Computed properties of Co4AgSe8 (F-43m)

The starting structure is a calculated one from the Alexandria database (agm006055510).

Our DFT code relaxed the cell in r2SCAN, with our DFT code's soft PAW datasets, plane waves to 500 eV, Gaussian smearing of 0.1 eV. That geometry also served for the hybrid HSE06 (our DFT code). A copy was also relaxed with PBEsol (our DFT code) and the machine-learned potential PET-OMat-S.

Computing times, on virtual CPUs of a shared Intel Xeon server
Method | k-points | One run
r2SCAN (our DFT code) | 6×6×6 | 2.4 min on 2 CPUs
r2SCAN (VASP) | 6×6×6 | not given
PBEsol (our DFT code) | 6×6×6 | 2.2 min on 1 CPU
r2SCAN+rVV10 (our DFT code) | 6×6×6 | 2.2 min on 1 CPU
HSE06 (our DFT code) | 6×6×6 | 2.1 min on 16 CPUs
HSE12 (our DFT code) | 6×6×6 | 2.1 min on 16 CPUs
PET-OMat-S | n/a | under 1 s on 1 CPU
PBEsol+DMFT (w2dynamics) | 6×6×6 | not given
One run is the wall time to compute the 13-atom cell from scratch, at fixed geometry with those k-points, plus any analysis of its bands, orbitals and charges, which differs between methods. DMFT's k-points and times are for primitive cells, which can have fewer atoms, and one run covers its bands and all the iterations of its loop.

The properties listed below are for a state with no moment on Co. HSE06 tends to make a metal's bands too wide and its moments too large, so a GGA is often nearer to measurement. The density of states is a broadened average over interpolated bands, and can be 20% or more from the value at the Fermi level itself.

The crystal is cubic (F-43m). Its primitive cell in fractional coordinates:
a, b, c = 7.123, 7.123, 7.123 Å; α, β, γ = 60°, 60°, 60°
Co 0.6225 0.1326 0.6225
Co 0.6225 0.6225 0.1326
Co 0.6225 0.6225 0.6225
Co 0.1326 0.6225 0.6225
Se 0.8578 0.4265 0.8578
Se 0.8578 0.8578 0.4265
Se 0.8578 0.8578 0.8578
Se 0.4265 0.8578 0.8578
Se 0.3882 0.8354 0.3882
Se 0.3882 0.3882 0.8354
Se 0.3882 0.3882 0.3882
Se 0.8354 0.3882 0.3882
Ag 0 0 0

At 0 K, PBEsol finds no imaginary vibration at the zone centre.

Property | r2SCAN | HSE06 | PBEsol | PET-OMat-S
Formation energy (eV/atom) | −0.274 | n/a | −0.287 | −0.247
Volume per atom (Å³) | 19.66 | n/a | 19.03 | 20.16
Bulk modulus (GPa) | n/a | n/a | 67 | 54
Density of states within 0.4 eV of E_F (states/eV per atom) | 0.53 | 0.34 | 0.57 | n/a
Shear modulus (GPa) | n/a | n/a | 15 | 15
Debye temperature from elasticity (K) | n/a | n/a | 190 | 191

It has no band gap in r2SCAN, and the states at the Fermi level are mainly Se p and Co d. It has none in HSE06 or HSE12 either. Dynamical mean-field theory (PBEsol+DMFT in w2dynamics; U = 7.3 eV and J = 0.88 eV on Co d; a static U of 3 eV on Se p) describes the paramagnet at 600 K. Such results depend on U and J, and some true Mott insulators stay metals. The paramagnet is a Fermi liquid. It has a mass enhancement of 1.2 and no large unscreened d moment.